Trigonal Y3PdZn2 from first principles

The starting structure is a calculated one from the Alexandria database (agm005709326).

Method
r2SCAN: meta-GGA DFT (our DFT code), gave the structure
HSE06: hybrid DFT (our DFT code), relaxed for itself
PBEsol: plane-wave DFT (our DFT code), relaxed for itself
PET-OMAD-S: machine-learned potential, relaxed for itself

Computing times, on virtual CPUs of a shared AMD EPYC server
Method | k-points | One run
r2SCAN (our DFT code) | 8×8×6 | 37 s on 1 CPU
PBEsol (our DFT code) | 8×8×6 | 21 s on 1 CPU
r2SCAN+SOC (our DFT code) | 8×8×6 | 58 s on 1 CPU
OFR2 (VASP) | 8×8×6 | not given
HSE06 (our DFT code) | 7×7×5 | 31 s on 4 CPUs
HSE12s (our DFT code) | 7×7×5 | 39 s on 4 CPUs
PET-OMAD-S | n/a | under 1 s on 1 CPU
PBEsol+DMFT (w2dynamics) | 10×10×6 | not given
One run is the wall time to compute the 6-atom cell from scratch, at fixed geometry with those k-points, plus any analysis of its bands, orbitals and charges, which differs between methods. DMFT's k-points and times are for primitive cells, which can have fewer atoms, and one run covers its bands and all the iterations of its loop.

HSE06 tends to make a metal's bands too wide and its moments too large, so a GGA is often nearer to measurement. The density of states is a broadened average over interpolated bands, and can be 20% or more from the value at the Fermi level itself.

Structure
data_Y3PdZn2
_symmetry_space_group_name_H-M 'P-3m1'
_symmetry_Int_Tables_number 164
_cell_length_a 4.994
_cell_length_b 4.994
_cell_length_c 6.152
_cell_angle_alpha 90
_cell_angle_beta 90
_cell_angle_gamma 120
loop_
_atom_site_label
_atom_site_fract_x
_atom_site_fract_y
_atom_site_fract_z
Zn1 0.6667 0.3333 0.1511
Y1 0 0 0
Y2 0.3333 0.6667 0.3409
Pd1 0 0 0.5

Properties
Property | r2SCAN | HSE06 | PBEsol | PET-OMAD-S
Formation energy (eV/atom) | −0.574 | −0.610 | −0.529 | −0.538
Volume per atom (Å³) | 22.15 | 22.53 | 21.41 | 21.38
Bulk modulus (GPa) | n/a | 70 | 78 | 73
Density of states at E_F (states/eV per atom) | 0.51 | 0.47 | 0.57 | n/a
Shear modulus (GPa) | n/a | 34 | 36 | 30
Debye temperature from elasticity (K) | n/a | 276 | 283 | 258
Highest phonon at Γ (cm⁻¹) | 171 | 170 | 174 | 168

It has no band gap in r2SCAN. It has none in HSE06 or HSE12s either. Dynamical mean-field theory (PBEsol+DMFT in w2dynamics; U = 5.1 eV and J = 0.7 eV on Pd d) describes the paramagnet at 600 K. Such results depend on U and J. The paramagnet is a Fermi liquid. It has a mass enhancement of 1.0 and no large unscreened d moment.

Stability
At 0 K, r2SCAN finds no imaginary vibration at the zone centre.